Relaxed structures: PtV2Te6

One point defect at a time was put into a sheet of PtV2Te6: Pt-on-V antisite; Te vacancy (next to 1 Pt and 2 V). The perfect cell has 27 atoms. Its lattice was held, and the atoms relaxed.

A sheet of PtV2Te6, spin-polarized, relaxed in r2SCAN+D3(BJ):
27
Lattice="-11.0405 0 0 5.5203 -9.8445 0 0 0 16.7576" pbc="T T F"
Te -7.36 -4.404 6.53
Te -3.68 -4.404 6.53
Te 0 -4.404 6.53
Te -5.52 -7.63 6.875
Te -1.84 -7.63 6.875
Te 1.84 -7.63 6.875
Te -9.2 -1.208 6.864
Te -5.52 -1.208 6.864
Te -1.84 -1.208 6.864
V -5.52 -3.553 8.333
V -1.84 -3.553 8.333
V 1.84 -3.553 8.333
V -7.36 -6.292 8.425
V -3.68 -6.292 8.425
V 0 -6.292 8.425
Pt -7.36 0 8.379
Pt -3.68 0 8.379
Pt 0 0 8.379
Te -3.68 -8.637 9.894
Te 0 -8.637 9.894
Te 3.68 -8.637 9.894
Te -7.36 -2.214 9.883
Te -3.68 -2.214 9.883
Te 0 -2.214 9.883
Te -5.52 -5.44 10.227
Te -1.84 -5.44 10.227
Te 1.84 -5.44 10.227

A neutral Pt-on-V antisite in a sheet of PtV2Te6, 27-atom cell, spin-polarized, relaxed in r2SCAN:
27
Lattice="-11.1296 0 0 5.5648 -9.9046 0 0 0 16.7576" pbc="T T F"
Te -7.379 -4.453 6.522
Te -3.751 -4.453 6.522
Te 0 -4.381 6.567
Te -5.565 -7.751 6.79
Te -9.241 -1.239 6.899
Te -5.565 -1.167 6.886
Te -1.889 -1.239 6.899
Te -1.898 -7.596 6.96
Te 1.898 -7.596 6.96
V -1.918 -3.648 8.323
V 1.918 -3.648 8.323
V -5.565 -3.529 8.336
Pt -1.862 -9.873 8.401
Pt 1.862 -9.873 8.401
Pt 0 -6.354 8.423
V -7.231 -6.331 8.422
V -3.899 -6.331 8.422
Pt 0 -0.043 8.355
Te 0 -8.627 9.838
Te 0 -2.298 9.829
Te -3.759 -8.708 9.888
Te 3.759 -8.708 9.888
Te -7.417 -2.208 9.873
Te -3.712 -2.208 9.873
Te -1.936 -5.508 10.162
Te 1.936 -5.508 10.162
Te -5.565 -5.388 10.301

A neutral Pt-on-V antisite in a sheet of PtV2Te6, 27-atom cell, spin-polarized, relaxed in PBEsol:
27
Lattice="-10.4968 0 0 5.2484 -9.7241 0 0 0 16.7576" pbc="T T F"
Te -6.959 -4.375 6.398
Te -3.538 -4.375 6.398
Te 0 -4.313 6.468
Te -5.248 -7.561 6.793
Te -8.726 -1.375 6.892
Te -1.771 -1.375 6.892
Te -5.248 -1.295 6.907
Te -1.917 -7.402 7.004
Te 1.917 -7.402 7.004
V -5.248 -3.684 8.328
V -1.841 -3.729 8.294
V 1.841 -3.729 8.294
Pt 0 -0.05 8.345
Pt -1.8 -9.689 8.402
Pt 1.8 -9.689 8.402
Pt 0 -6.13 8.414
V -6.686 -6.021 8.467
V -3.811 -6.021 8.467
Te 0 -8.386 9.825
Te 0 -2.319 9.776
Te -6.998 -2.232 9.817
Te -3.499 -2.232 9.817
Te -3.584 -8.37 9.915
Te 3.584 -8.37 9.915
Te -1.877 -5.397 10.247
Te 1.877 -5.397 10.247
Te -5.248 -5.218 10.502

A neutral Pt-on-V antisite in a sheet of PtV2Te6, 27-atom cell, spin-polarized, relaxed in r2SCAN+D3(BJ):
27
Lattice="-11.0405 0 0 5.5203 -9.8445 0 0 0 16.7576" pbc="T T F"
Te -7.32 -4.426 6.515
Te -3.72 -4.426 6.515
Te 0 -4.35 6.556
Te -5.52 -7.705 6.781
Te -9.168 -1.239 6.888
Te -5.52 -1.166 6.874
Te -1.873 -1.239 6.888
Te -1.886 -7.549 6.95
Te 1.886 -7.549 6.95
V -1.902 -3.632 8.323
V 1.902 -3.632 8.323
V -5.52 -3.512 8.337
Pt -1.848 -9.813 8.399
Pt 1.848 -9.813 8.399
V -7.171 -6.29 8.424
V -3.87 -6.29 8.424
Pt 0 -6.304 8.421
Pt 0 -0.044 8.355
Te 0 -8.568 9.846
Te 0 -2.285 9.837
Te -3.729 -8.65 9.9
Te 3.729 -8.65 9.9
Te -7.36 -2.195 9.88
Te -3.68 -2.195 9.88
Te -1.923 -5.473 10.174
Te 1.923 -5.473 10.174
Te -5.52 -5.353 10.313

A neutral Te vacancy (next to 1 Pt and 2 V) in a sheet of PtV2Te6, 27-atom cell, spin-polarized, relaxed in r2SCAN:
26
Lattice="-11.1296 0 0 5.5648 -9.9046 0 0 0 16.7576" pbc="T T F"
Te -7.425 -4.556 6.517
Te 0.005 -4.556 6.517
Te -3.71 -4.383 6.56
Te -9.275 -1.289 6.832
Te -5.586 -7.67 6.906
Te -1.834 -7.67 6.906
Te -5.555 -1.153 6.929
Te -1.864 -1.153 6.929
V 1.855 -3.663 8.285
V -5.676 -3.57 8.309
V -1.743 -3.57 8.309
Pt 1.855 -9.896 8.392
V -3.71 -6.317 8.402
Pt -11.067 -0.018 8.367
Pt -7.482 -0.018 8.367
V -7.213 -6.266 8.56
V -0.207 -6.266 8.56
Te -3.71 -2.285 9.708
Te -0.029 -8.691 9.797
Te 3.739 -8.691 9.797
Te -3.71 -8.67 9.89
Te -7.5 -2.24 9.862
Te 0.08 -2.24 9.862
Te 1.855 -5.572 10.155
Te -5.482 -5.365 10.29
Te -1.938 -5.365 10.29

A neutral Te vacancy (next to 1 Pt and 2 V) in a sheet of PtV2Te6, 27-atom cell, spin-polarized, relaxed in PBEsol:
26
Lattice="-10.4968 0 0 5.2484 -9.7241 0 0 0 16.7576" pbc="T T F"
Te -6.92 -4.467 6.434
Te -0.078 -4.467 6.434
Te -3.499 -4.323 6.379
Te -8.747 -1.558 6.733
Te -5.192 -7.463 6.934
Te -1.806 -7.463 6.934
Te -5.31 -1.24 7.006
Te -1.688 -1.24 7.006
V 1.749 -3.816 8.235
V -5.168 -3.674 8.33
V -1.83 -3.674 8.33
Pt -10.223 -0.033 8.349
Pt -7.271 -0.033 8.349
Pt 1.749 -9.698 8.416
V -6.66 -6.001 8.543
V -0.338 -6.001 8.543
V -3.499 -5.94 8.48
Te -0.134 -8.415 9.711
Te 3.633 -8.415 9.711
Te -7.071 -2.3 9.778
Te 0.073 -2.3 9.778
Te -3.499 -2.236 9.809
Te -3.499 -8.23 9.973
Te 1.749 -5.572 10.159
Te -5.162 -5.183 10.473
Te -1.836 -5.183 10.473

A neutral Te vacancy (next to 1 Pt and 2 V) in a sheet of PtV2Te6, 27-atom cell, spin-polarized, relaxed in r2SCAN+D3(BJ):
26
Lattice="-11.0405 0 0 5.5203 -9.8445 0 0 0 16.7576" pbc="T T F"
Te -7.371 -4.533 6.51
Te 0.01 -4.533 6.51
Te -3.68 -4.35 6.552
Te -9.2 -1.29 6.824
Te -5.548 -7.624 6.896
Te -1.812 -7.624 6.896
Te -5.515 -1.145 6.911
Te -1.845 -1.145 6.911
V 1.84 -3.646 8.289
V -5.639 -3.547 8.306
V -1.722 -3.547 8.306
Pt 1.84 -9.829 8.385
V -3.68 -6.266 8.395
Pt -10.974 -0.017 8.37
Pt -7.427 -0.017 8.37
V -7.173 -6.236 8.558
V -0.187 -6.236 8.558
Te -3.68 -2.275 9.715
Te -0.029 -8.642 9.817
Te 3.709 -8.642 9.817
Te -3.68 -8.599 9.9
Te -7.44 -2.228 9.875
Te 0.08 -2.228 9.875
Te 1.84 -5.532 10.18
Te -5.441 -5.332 10.289
Te -1.919 -5.332 10.289
